Tetragonal Nb2Rh5Cu2Al5 from first principles

Nb2Rh5Cu2Al5 was modelled from Ti2Rh5Co2Al5 (P4mm; itself made from RhAl by substitution) by replacing Co by Cu, then replacing Ti by Nb.

How was it computed?
We optimised the atoms and lattice with plane-wave PBEsol, keeping the symmetry. For comparison we relaxed it with the machine-learned potential SevenNet-0.

Computing times, on virtual CPUs of a shared Intel Xeon (Granite Rapids) server
Method | k-points | One run
PBEsol | 11×11×2 | 2.1 min on 2 CPUs
r2SCAN | 11×11×2 | 1.9 min on 2 CPUs
SevenNet-0 | n/a | under 1 s on 1 CPU
One run is the wall time to compute the 14-atom cell from scratch, at fixed geometry with those k-points, plus any analysis of its bands, orbitals and charges, which differs between methods.

The density of states is a broadened average over interpolated bands, and can be 20% or more from the value at the Fermi level itself.

Where are the atoms?
data_Nb2Rh5Cu2Al5
_symmetry_space_group_name_H-M 'P4mm'
_symmetry_Int_Tables_number 99
_cell_length_a 2.916
_cell_length_b 2.916
_cell_length_c 22.471
_cell_angle_alpha 90
_cell_angle_beta 90
_cell_angle_gamma 90
loop_
_atom_site_label
_atom_site_fract_x
_atom_site_fract_y
_atom_site_fract_z
Al1 0 0 0.0028
Al2 0 0 0.1384
Al3 0 0 0.2729
Al4 0 0 0.5735
Al5 0 0 0.867
Nb1 0 0 0.4225
Nb2 0 0 0.7227
Cu1 0.5 0.5 0.2049
Cu2 0.5 0.5 0.8039
Rh1 0.5 0.5 0.071
Rh2 0.5 0.5 0.3382
Rh3 0.5 0.5 0.5055
Rh4 0.5 0.5 0.6412
Rh5 0.5 0.5 0.9355

What is known of its stability?
At 0 K, SevenNet-0 finds it unstable, with imaginary vibration in a supercell of 56 atoms (down to 57i cm⁻¹).

What does the calculation predict?
Formation energy (eV/atom): PBEsol gives −0.697, SevenNet-0 gives −0.700
Volume per atom (Å³): PBEsol gives 13.64, SevenNet-0 gives 14.05
Bulk modulus (GPa): SevenNet-0 gives 170
Density of states within 0.4 eV of E_F (states/eV per atom): PBEsol gives 0.45

It has no band gap in PBEsol, and the states at the Fermi level are mainly Nb d and Rh d.